W3Ni (Pm-3n)

This crystal was derived from Cr3Ni (Pm-3n) by replacing Cr by W.

Method
We optimised the atoms and lattice with plane-wave PBEsol in Quantum ESPRESSO, keeping the symmetry. For comparison we relaxed it with the machine-learned potential PET-OMat-S and r2SCAN (VASP).

Computing times, on virtual CPUs of a shared Intel Xeon server
Method | k-points | One run
PBEsol (Quantum ESPRESSO) | 9×9×9 | 2.7 min on 6 CPUs
r2SCAN (VASP) | 9×9×9 | not given
TM (VASP) | 9×9×9 | not given
RPA@r2SCAN (VASP) | n/a | not given
PET-OMat-S | n/a | under 1 s on 1 CPU
PBEsol+DMFT (w2dynamics) | 12×12×12 | not given
One run is the wall time to compute the 8-atom cell from scratch, at fixed geometry with those k-points, plus any analysis of its bands, orbitals and charges, which differs between methods. The RPA's time for a cell covers about twenty starts of its program, on the primitive cell and several k-meshes, which count as one run. DMFT's k-points and times are for primitive cells, which can have fewer atoms, and one run covers its bands and all the iterations of its loop.

The properties listed below are for a state with no moment on Ni. The density of states is a broadened average over interpolated bands, and can be 20% or more from the value at the Fermi level itself.

Structure
The crystal is cubic (Pm-3n). Its primitive cell in POSCAR format:
W3Ni
1.0
-4.8707 0 0
0 -4.8707 0
0 0 4.8707
W Ni
6 2
Direct
0.25 0 0.5
0.75 0 0.5
0.5 0.75 0
0.5 0.25 0
0 0.5 0.75
0 0.5 0.25
0 0 0
0.5 0.5 0.5

Properties
Formation energy (eV/atom): PBEsol gives 0.132, PET-OMat-S gives 0.139, r2SCAN gives 0.183
Volume per atom (Å³): PBEsol gives 14.44, PET-OMat-S gives 14.93, r2SCAN gives 14.68
Bulk modulus (GPa): PET-OMat-S gives 277
Density of states at E_F (states/eV per atom): PBEsol gives 1.03, r2SCAN gives 1.01

It has no band gap in PBEsol, and the states at the Fermi level are mainly W d and Ni d. Dynamical mean-field theory (PBEsol+DMFT in w2dynamics; U = 8.5 eV and J = 0.93 eV on Ni d) describes the paramagnet at 600 K. Such results depend on U and J. The paramagnet is a Fermi liquid. It has a mass enhancement of 1.1 and no large unscreened d moment.

Stability
At 0 K, PET-OMat-S finds no imaginary vibration in a supercell of 64 atoms. In PBEsol it is unstable against its elements. The RPA's numerical error is about 5 meV per atom in a crystal with a clear gap and 15 in one without, or at times three times that, so it doesn't resolve smaller differences. Its formation energies count from magnetic elements whose own energies can be 0.1 to 0.2 eV per atom off. In RPA@r2SCAN (VASP), at the PBEsol geometry and so with some strain energy, this crystal's formation energy from the elements is 0.193 eV/atom.